Relaxed structures: Mn3FeNi12

One point defect at a time was put into Mn3FeNi12: Ni vacancy (site 3 of 5); Ni vacancy (site 4 of 5). The perfect cell has 32 atoms. Its lattice was held, and the atoms relaxed.

Mn3FeNi12 (Cmmm), spin-polarized, relaxed in r2SCAN+rVV10:
{"group": "Cmmm", "cell": {"a": 7.055, "b": 14.105, "c": 3.527}, "sites": [["Fe", "2b", 0, 0.5, 0], ["Mn", "2a", 0, 0, 0], ["Mn", "4i", 0, 0.2492, 0], ["Ni", "4f", 0.25, 0.25, 0.5], ["Ni", "4h", 0.2459, 0.5, 0.5], ["Ni", "4j", 0, 0.1243, 0.5], ["Ni", "4j", 0, 0.3765, 0.5], ["Ni", "8p", 0.2472, 0.3762, 0]]}

A neutral Ni vacancy (site 3 of 5) in Mn3FeNi12 (Cmmm), 32-atom cell, spin-polarized, relaxed in r2SCAN:
{"group": "Amm2", "cell": {"a": 7.078, "b": 7.08, "c": 14.159}, "sites": [["Fe", "4c", 0.2514, 0, 0.501], ["Mn", "4c", 0.2408, 0, 0.9955], ["Mn", "4c", 0.2429, 0, 0.7548], ["Mn", "4c", 0.2522, 0, 0.248], ["Ni", "2a", 0, 0, 0.1229], ["Ni", "2a", 0, 0, 0.3765], ["Ni", "2a", 0, 0, 0.626], ["Ni", "2b", 0.5, 0, 0.1217], ["Ni", "2b", 0.5, 0, 0.3763], ["Ni", "2b", 0.5, 0, 0.6252], ["Ni", "2b", 0.5, 0, 0.8759], ["Ni", "4d", 0, 0.24, 0.5005], ["Ni", "4d", 0, 0.2452, 0.2507], ["Ni", "4e", 0.5, 0.2471, 0.5002], ["Ni", "4e", 0.5, 0.2485, 0.7497], ["Ni", "8f", 0.2499, 0.2427, 0.376], ["Ni", "8f", 0.2504, 0.2472, 0.6237]]}

A neutral Ni vacancy (site 3 of 5) in Mn3FeNi12 (Cmmm), 32-atom cell, spin-polarized, relaxed in PBEsol:
{"group": "Amm2", "cell": {"a": 7.001, "b": 7.004, "c": 14.03}, "sites": [["Fe", "4c", 0.2479, 0, 0.501], ["Mn", "4c", 0.2477, 0, 0.2484], ["Mn", "4c", 0.2585, 0, 0.7548], ["Mn", "4c", 0.2593, 0, 0.9954], ["Ni", "2a", 0, 0, 0.1223], ["Ni", "2a", 0, 0, 0.3763], ["Ni", "2a", 0, 0, 0.6256], ["Ni", "2a", 0, 0, 0.8756], ["Ni", "2b", 0.5, 0, 0.1227], ["Ni", "2b", 0.5, 0, 0.376], ["Ni", "2b", 0.5, 0, 0.626], ["Ni", "4d", 0, 0.2485, 0.7501], ["Ni", "4d", 0, 0.2486, 0.4999], ["Ni", "4e", 0.5, 0.2428, 0.5], ["Ni", "4e", 0.5, 0.2464, 0.2505], ["Ni", "8f", 0.25, 0.2481, 0.6242], ["Ni", "8f", 0.2511, 0.2453, 0.3757]]}

A neutral Ni vacancy (site 3 of 5) in Mn3FeNi12 (Cmmm), 32-atom cell, spin-polarized, relaxed in r2SCAN+rVV10:
{"group": "Amm2", "cell": {"a": 7.054, "b": 7.055, "c": 14.105}, "sites": [["Fe", "4c", 0.2485, 0, 0.501], ["Mn", "4c", 0.2478, 0, 0.2481], ["Mn", "4c", 0.2574, 0, 0.7549], ["Mn", "4c", 0.2595, 0, 0.9954], ["Ni", "2a", 0, 0, 0.1217], ["Ni", "2a", 0, 0, 0.3763], ["Ni", "2a", 0, 0, 0.6253], ["Ni", "2a", 0, 0, 0.8759], ["Ni", "2b", 0.5, 0, 0.123], ["Ni", "2b", 0.5, 0, 0.3765], ["Ni", "2b", 0.5, 0, 0.6259], ["Ni", "4d", 0, 0.2473, 0.5002], ["Ni", "4d", 0, 0.2484, 0.7497], ["Ni", "4e", 0.5, 0.2404, 0.5004], ["Ni", "4e", 0.5, 0.2454, 0.2508], ["Ni", "8f", 0.2496, 0.2473, 0.6237], ["Ni", "8f", 0.2503, 0.243, 0.376]]}

A neutral Ni vacancy (site 4 of 5) in Mn3FeNi12 (Cmmm), 32-atom cell, spin-polarized, relaxed in r2SCAN:
{"group": "Amm2", "cell": {"a": 7.078, "b": 7.08, "c": 14.159}, "sites": [["Fe", "4c", 0.2467, 0, 0.4979], ["Mn", "4c", 0.2437, 0, 0.252], ["Mn", "4c", 0.25, 0, 0.0005], ["Mn", "4c", 0.2511, 0, 0.7505], ["Ni", "2a", 0, 0, 0.125], ["Ni", "2a", 0, 0, 0.6222], ["Ni", "2a", 0, 0, 0.8758], ["Ni", "2b", 0.5, 0, 0.1257], ["Ni", "2b", 0.5, 0, 0.3764], ["Ni", "2b", 0.5, 0, 0.6229], ["Ni", "2b", 0.5, 0, 0.8758], ["Ni", "4d", 0, 0.2447, 0.4986], ["Ni", "4d", 0, 0.2459, 0.75], ["Ni", "4e", 0.5, 0.2454, 0.5002], ["Ni", "4e", 0.5, 0.2487, 0.2501], ["Ni", "8f", 0.2483, 0.2482, 0.3765], ["Ni", "8f", 0.2502, 0.2472, 0.6237]]}

A neutral Ni vacancy (site 4 of 5) in Mn3FeNi12 (Cmmm), 32-atom cell, spin-polarized, relaxed in PBEsol:
{"group": "Amm2", "cell": {"a": 7.001, "b": 7.004, "c": 14.03}, "sites": [["Fe", "4c", 0.2548, 0, 0.4973], ["Mn", "4c", 0.2484, 0, 0.7502], ["Mn", "4c", 0.2491, 0, 0.0005], ["Mn", "4c", 0.2579, 0, 0.2528], ["Ni", "2a", 0, 0, 0.1259], ["Ni", "2a", 0, 0, 0.3759], ["Ni", "2a", 0, 0, 0.6228], ["Ni", "2a", 0, 0, 0.8756], ["Ni", "2b", 0.5, 0, 0.1254], ["Ni", "2b", 0.5, 0, 0.6222], ["Ni", "2b", 0.5, 0, 0.8758], ["Ni", "4d", 0, 0.2462, 0.4998], ["Ni", "4d", 0, 0.2483, 0.2502], ["Ni", "4e", 0.5, 0.246, 0.4987], ["Ni", "4e", 0.5, 0.2468, 0.7502], ["Ni", "8f", 0.2501, 0.248, 0.6241], ["Ni", "8f", 0.2521, 0.2481, 0.376]]}

A neutral Ni vacancy (site 4 of 5) in Mn3FeNi12 (Cmmm), 32-atom cell, spin-polarized, relaxed in r2SCAN+rVV10:
{"group": "Amm2", "cell": {"a": 7.054, "b": 7.055, "c": 14.105}, "sites": [["Fe", "4c", 0.2536, 0, 0.4978], ["Mn", "4c", 0.2488, 0, 0.7504], ["Mn", "4c", 0.2499, 0, 0.0004], ["Mn", "4c", 0.2566, 0, 0.2522], ["Ni", "2a", 0, 0, 0.1258], ["Ni", "2a", 0, 0, 0.3764], ["Ni", "2a", 0, 0, 0.6229], ["Ni", "2a", 0, 0, 0.8757], ["Ni", "2b", 0.5, 0, 0.1249], ["Ni", "2b", 0.5, 0, 0.6223], ["Ni", "2b", 0.5, 0, 0.8758], ["Ni", "4d", 0, 0.2455, 0.5002], ["Ni", "4d", 0, 0.2486, 0.2501], ["Ni", "4e", 0.5, 0.2446, 0.4985], ["Ni", "4e", 0.5, 0.2461, 0.7501], ["Ni", "8f", 0.2498, 0.2473, 0.6238], ["Ni", "8f", 0.2518, 0.2481, 0.3764]]}
